Relaxed structures: NiFe

The amount of Cu in NiFe was varied, by putting it in place of one Ni atom (next to 7 Fe and 5 Ni) in cells of 32, 16 and 8 atoms. In each cell the atoms and the lattice relaxed.

NiFe (Fmmm), spin-polarized, relaxed in WC (SIESTA):
{"group": "Fmmm", "cell": {"a": 4.931, "b": 7.05, "c": 10.03}, "sites": [["Fe", "8e", 0.25, 0.25, 0], ["Fe", "8i", 0, 0, 0.3667], ["Ni", "8f", 0.25, 0.25, 0.25], ["Ni", "8i", 0, 0, 0.1231]]}

Cu substituting for Ni (next to 7 Fe and 5 Ni) in NiFe (Fmmm), 6.25% Cu, spin-polarized, relaxed in PBEsol (our DFT code):
{"group": "Imm2", "cell": {"a": 7.044, "b": 9.848, "c": 9.993}, "sites": [["Cu", "2a", 0, 0, 0.9437], ["Fe", "2a", 0, 0, 0.4339], ["Fe", "2a", 0, 0, 0.6974], ["Fe", "2b", 0, 0.5, 0.4345], ["Fe", "2b", 0, 0.5, 0.6996], ["Fe", "4d", 0, 0.2501, 0.1997], ["Fe", "4d", 0, 0.252, 0.936], ["Fe", "8e", 0.2485, 0.3739, 0.5679], ["Fe", "8e", 0.2494, 0.1245, 0.5673], ["Ni", "2a", 0, 0, 0.1899], ["Ni", "2b", 0, 0.5, 0.1903], ["Ni", "2b", 0, 0.5, 0.9438], ["Ni", "4d", 0, 0.2497, 0.6911], ["Ni", "4d", 0, 0.25, 0.4445], ["Ni", "8e", 0.2495, 0.3747, 0.3174], ["Ni", "8e", 0.25, 0.3751, 0.8172]]}

Cu substituting for Ni (next to 7 Fe and 5 Ni) in NiFe (Fmmm), 12.5% Cu, spin-polarized, relaxed in PBEsol (our DFT code):
16
Lattice="-4.9355 0 0 0 -3.5134 -5.0021 0 -3.5134 5.0021" pbc="T T T"
Cu -2.468 -3.513 -4.438
Fe 0 -3.513 -4.372
Fe -2.468 -3.513 -1.972
Ni 0 -3.513 -1.918
Fe -3.707 -5.257 -0.679
Fe -1.228 -5.257 -0.679
Fe -3.707 -1.77 -0.679
Fe -1.228 -1.77 -0.679
Ni 0 -3.513 0.553
Fe -2.468 -3.513 0.662
Ni -3.704 -5.267 1.829
Ni -1.232 -5.267 1.829
Ni -3.704 -1.76 1.829
Ni -1.232 -1.76 1.829
Fe 0 -3.513 3.007
Ni -2.468 -3.513 3.102

Cu substituting for Ni (next to 7 Fe and 5 Ni) in NiFe (Fmmm), 25% Cu, spin-polarized, relaxed in PBEsol (our DFT code):
8
Lattice="2.4846 3.4939 0 -2.4846 3.4939 0 -2.4846 0 5.0212" pbc="T T T"
Fe -2.485 3.494 0.644
Cu 0 3.494 0.566
Ni -1.242 1.747 1.835
Ni -1.242 5.241 1.835
Fe 0 3.494 3.045
Ni -2.485 3.494 3.1
Fe -1.242 1.747 4.335
Fe -1.242 5.241 4.335

Cu substituting for Ni (next to 7 Fe and 5 Ni) in NiFe (Fmmm), 25% Cu, spin-polarized, relaxed in WC (SIESTA):
8
Lattice="2.488 3.5043 0 -2.488 3.5043 0 -2.488 0 5.0357" pbc="T T T"
Cu 0 3.504 0.566
Fe -2.488 3.504 0.655
Ni -1.244 1.752 1.841
Ni -1.244 5.256 1.841
Fe 0 3.504 3.047
Ni -2.488 3.504 3.111
Fe -1.244 1.752 4.346
Fe -1.244 5.256 4.346
